Relaxed structures: Nb3In

In Nb3In, one Nb atom in 24 was replaced by V, Zr or W. All runs used one cell of 32 atoms, in which the atoms and the lattice relaxed.

V substituting for Nb in Nb3In (Pm-3n), 1 in 24, relaxed in r2SCAN:
{"group": "I-4m2", "cell": {"a": 10.584, "c": 10.593}, "sites": [["In", "8i", 0, 0.2508, 0.3753], ["In", "8i", 0, 0.252, 0.8731], ["Nb", "2a", 0, 0, 0], ["Nb", "2b", 0, 0, 0.5], ["Nb", "2c", 0, 0.5, 0.25], ["Nb", "4e", 0, 0, 0.2499], ["Nb", "4f", 0, 0.5, 0.5062], ["Nb", "16j", 0.1242, 0.2499, 0.1242], ["Nb", "16j", 0.1252, 0.2506, 0.625], ["V", "2d", 0, 0.5, 0.75]]}

V substituting for Nb in Nb3In (Pm-3n), 1 in 24, relaxed in PBEsol:
{"group": "I-4m2", "cell": {"a": 10.495, "c": 10.495}, "sites": [["In", "8i", 0, 0.2507, 0.3749], ["In", "8i", 0, 0.2523, 0.873], ["Nb", "2a", 0, 0, 0], ["Nb", "2b", 0, 0, 0.5], ["Nb", "2c", 0, 0.5, 0.25], ["Nb", "4e", 0, 0, 0.2494], ["Nb", "4f", 0, 0.5, 0.5058], ["Nb", "16j", 0.1245, 0.2499, 0.1241], ["Nb", "16j", 0.1249, 0.2504, 0.6248], ["V", "2d", 0, 0.5, 0.75]]}

Zr substituting for Nb in Nb3In (Pm-3n), 1 in 24, relaxed in r2SCAN:
{"group": "I-4m2", "cell": {"a": 10.637, "c": 10.661}, "sites": [["In", "8i", 0, 0.2471, 0.3707], ["In", "8i", 0, 0.2513, 0.878], ["Nb", "2a", 0, 0, 0], ["Nb", "2b", 0, 0, 0.5], ["Nb", "2c", 0, 0.5, 0.25], ["Nb", "4e", 0, 0, 0.2416], ["Nb", "4f", 0, 0.5, 0.0154], ["Nb", "16j", 0.1205, 0.2475, 0.6216], ["Nb", "16j", 0.13, 0.2494, 0.1249], ["Zr", "2d", 0, 0.5, 0.75]]}

Zr substituting for Nb in Nb3In (Pm-3n), 1 in 24, relaxed in PBEsol:
{"group": "I-4m2", "cell": {"a": 10.54, "c": 10.568}, "sites": [["In", "8i", 0, 0.2482, 0.372], ["In", "8i", 0, 0.2504, 0.877], ["Nb", "2a", 0, 0, 0], ["Nb", "2b", 0, 0, 0.5], ["Nb", "2c", 0, 0.5, 0.25], ["Nb", "4e", 0, 0, 0.2449], ["Nb", "4f", 0, 0.5, 0.012], ["Nb", "16j", 0.1223, 0.2478, 0.6219], ["Nb", "16j", 0.1278, 0.2493, 0.125], ["Zr", "2d", 0, 0.5, 0.75]]}

W substituting for Nb in Nb3In (Pm-3n), 1 in 24, relaxed in r2SCAN:
{"group": "I-4m2", "cell": {"a": 10.576, "c": 10.63}, "sites": [["In", "8i", 0, 0.2501, 0.3755], ["In", "8i", 0, 0.2505, 0.8749], ["Nb", "2a", 0, 0, 0], ["Nb", "2b", 0, 0, 0.5], ["Nb", "2c", 0, 0.5, 0.25], ["Nb", "4e", 0, 0, 0.2511], ["Nb", "4f", 0, 0.5, 0.5033], ["Nb", "16j", 0.1238, 0.2521, 0.6264], ["Nb", "16j", 0.1244, 0.2504, 0.1251], ["W", "2d", 0, 0.5, 0.75]]}

W substituting for Nb in Nb3In (Pm-3n), 1 in 24, relaxed in PBEsol:
{"group": "I-4m2", "cell": {"a": 10.486, "c": 10.529}, "sites": [["In", "8i", 0, 0.2498, 0.376], ["In", "8i", 0, 0.2505, 0.8758], ["Nb", "2a", 0, 0, 0], ["Nb", "2b", 0, 0, 0.5], ["Nb", "2c", 0, 0.5, 0.25], ["Nb", "4e", 0, 0, 0.2503], ["Nb", "4f", 0, 0.5, 0.5024], ["Nb", "16j", 0.1238, 0.252, 0.627], ["Nb", "16j", 0.1247, 0.2505, 0.1258], ["W", "2d", 0, 0.5, 0.75]]}
